Computed properties of MgZnSnSe4 (Aem2)

MgZnSnSe4 was built from MgZnSnSe4 (I-4; itself made from ZnIn2Se4 by substitution) by rearranging the Mg and Zn atoms into a pattern of space group Aem2.

Method
Structure relaxed by PBEsol in the program VASP. Relaxed separately: the machine-learned potential PET-OMAD-S+D3(BJ).

Computing times, on virtual CPUs of a shared server
Method | k-points | One run
PBEsol (VASP) | 4×4×4 | 4.5 min on 1 CPU
PET-OMAD-S+D3(BJ) | n/a | under 1 s on 1 CPU
One run is the wall time to compute the 14-atom cell from scratch, at fixed geometry with those k-points, plus any analysis of its bands, orbitals and charges, which differs between methods.

Structure
data_MgZnSnSe4
_symmetry_space_group_name_H-M 'Aem2'
_symmetry_Int_Tables_number 39
_cell_length_a 8.162
_cell_length_b 8.108
_cell_length_c 11.168
_cell_angle_alpha 90
_cell_angle_beta 90
_cell_angle_gamma 90
loop_
_atom_site_label
_atom_site_fract_x
_atom_site_fract_y
_atom_site_fract_z
Mg1 0 0 0.4999
Zn1 0.5 0 0.0008
Se1 0.0137 0.25 0.3599
Se2 0.4776 0.25 0.3763
Se3 0.26 0.0193 0.1314
Sn1 0.7396 0.25 0.2503

Mg has 4 Se at 2.56 to 2.59 Å; Zn has 4 Se at 2.45 to 2.47 Å; Sn has 4 Se at 2.55 to 2.56 Å.

Properties
Property | Method and value
Band gap (eV) | PBEsol gives 1.16
Formation energy (eV/atom) | PBEsol gives −0.644, PET-OMAD-S+D3(BJ) gives −0.608
Volume per atom (Å³) | PBEsol gives 26.40, PET-OMAD-S+D3(BJ) gives 24.80
Bulk modulus (GPa) | PET-OMAD-S+D3(BJ) gives 34
Harmonic-mean electron mass (m_e) | PBEsol gives 0.160
Harmonic-mean hole mass (m_e) | PBEsol gives 0.39

In PBEsol the gap is direct in this ordered cell; the valence edge is mainly Se p; the conduction edge is mainly Se p, Sn s and Se s.

Stability
At 0 K, PET-OMAD-S+D3(BJ) finds no imaginary vibration in a supercell of 56 atoms.